Relaxed structures: Co5Cu2

In Co5Cu2, a fraction x of the Co atoms was replaced by Ni. Every composition used one cell of 7 atoms with 5 of these sites, and the atoms and the lattice relaxed.

Co5Cu2 (C2/m), spin-polarized, relaxed in PBEsol:
{"group": "C2/m", "cell": {"a": 10.766, "b": 2.463, "c": 6.073, "beta": 112.09}, "sites": [["Co", "2a", 0, 0, 0], ["Co", "4i", 0.0741, 0.5, 0.7224], ["Co", "4i", 0.2152, 0.5, 0.1351], ["Cu", "4i", 0.142, 0, 0.4282]]}

Co5Cu2 (C2/m), spin-polarized, relaxed in r2SCAN:
{"group": "C2/m", "cell": {"a": 10.881, "b": 2.48, "c": 6.157, "beta": 112.09}, "sites": [["Co", "2a", 0, 0, 0], ["Co", "4i", 0.0732, 0.5, 0.7197], ["Co", "4i", 0.2149, 0.5, 0.1364], ["Cu", "4i", 0.1431, 0, 0.4283]]}

Co5Cu2 (C2/m), spin-polarized, relaxed in HSE06 (doubtful):
{"group": "C2/m", "cell": {"a": 10.757, "b": 2.591, "c": 6.445, "beta": 110.34}, "sites": [["Co", "2a", 0, 0, 0], ["Co", "4i", 0.0728, 0.5, 0.7201], ["Co", "4i", 0.2077, 0.5, 0.1414], ["Cu", "4i", 0.1433, 0, 0.436]]}

Co4NiCu2 (C2/m), spin-polarized, relaxed in r2SCAN:
{"group": "C2/m", "cell": {"a": 11.008, "b": 2.468, "c": 6.141, "beta": 113.08}, "sites": [["Co", "4i", 0.0733, 0.5, 0.7189], ["Co", "4i", 0.2165, 0.5, 0.1359], ["Cu", "4i", 0.1429, 0, 0.4257], ["Ni", "2a", 0, 0, 0]]}

Co4NiCu2 (C2/m), spin-polarized, relaxed in HSE06 (doubtful):
{"group": "C2/m", "cell": {"a": 10.931, "b": 2.65, "c": 6.213, "beta": 110.39}, "sites": [["Co", "4i", 0.0679, 0.5, 0.7145], ["Co", "4i", 0.2123, 0.5, 0.1285], ["Cu", "4i", 0.1453, 0, 0.4289], ["Ni", "2a", 0, 0, 0]]}

Co2Ni3Cu2 (Cm), spin-polarized, relaxed in PBEsol:
{"group": "Cm", "cell": {"a": 10.739, "b": 2.463, "c": 6.073, "beta": 111.94}, "sites": [["Co", "2a", 0.0015, 0, 0.0033], ["Co", "2a", 0.2131, 0.5, 0.133], ["Cu", "2a", 0.1422, 0, 0.4301], ["Cu", "2a", 0.358, 0.5, 0.571], ["Ni", "2a", 0.0715, 0.5, 0.7191], ["Ni", "2a", 0.2869, 0, 0.8622], ["Ni", "2a", 0.4267, 0, 0.2813]]}

Co2Ni3Cu2 (Cm), spin-polarized, relaxed in r2SCAN:
{"group": "Cm", "cell": {"a": 10.865, "b": 2.467, "c": 6.127, "beta": 112.36}, "sites": [["Co", "2a", 0.2147, 0.5, 0.1322], ["Co", "2a", 0.4996, 0.5, 0.0034], ["Cu", "2a", 0.1425, 0, 0.431], ["Cu", "2a", 0.3578, 0.5, 0.5706], ["Ni", "2a", 0.0715, 0.5, 0.7187], ["Ni", "2a", 0.2867, 0, 0.8607], ["Ni", "2a", 0.4273, 0, 0.2835]]}

Co2Ni3Cu2 (Cm), spin-polarized, relaxed in HSE06 (doubtful):
{"group": "Cm", "cell": {"a": 11.079, "b": 2.538, "c": 6.293, "beta": 111.79}, "sites": [["Co", "2a", 0.2146, 0.5, 0.1336], ["Co", "2a", 0.4925, 0.5, 0.9981], ["Cu", "2a", 0.1423, 0, 0.4317], ["Cu", "2a", 0.3575, 0.5, 0.5671], ["Ni", "2a", 0.0773, 0.5, 0.7278], ["Ni", "2a", 0.2864, 0, 0.8544], ["Ni", "2a", 0.4293, 0, 0.2874]]}

Ni5Cu2 (C2/m), spin-polarized, relaxed in PBEsol:
{"group": "C2/m", "cell": {"a": 10.747, "b": 2.462, "c": 6.054, "beta": 111.99}, "sites": [["Cu", "4i", 0.1418, 0, 0.4281], ["Ni", "2a", 0, 0, 0], ["Ni", "4i", 0.0732, 0.5, 0.718], ["Ni", "4i", 0.2138, 0.5, 0.1389]]}

Ni5Cu2 (C2/m), spin-polarized, relaxed in r2SCAN (doubtful):
{"group": "C2/m", "cell": {"a": 10.777, "b": 2.474, "c": 6.083, "beta": 111.86}, "sites": [["Cu", "4i", 0.1419, 0, 0.4282], ["Ni", "2a", 0, 0, 0], ["Ni", "4i", 0.0732, 0.5, 0.7184], ["Ni", "4i", 0.2142, 0.5, 0.1383]]}

Ni5Cu2 (C2/m), spin-polarized, relaxed in HSE06 (doubtful):
{"group": "C2/m", "cell": {"a": 11.01, "b": 2.504, "c": 6.3, "beta": 111.86}, "sites": [["Cu", "4i", 0.1419, 0, 0.4258], ["Ni", "2a", 0, 0, 0], ["Ni", "4i", 0.0736, 0.5, 0.7176], ["Ni", "4i", 0.2172, 0.5, 0.1433]]}
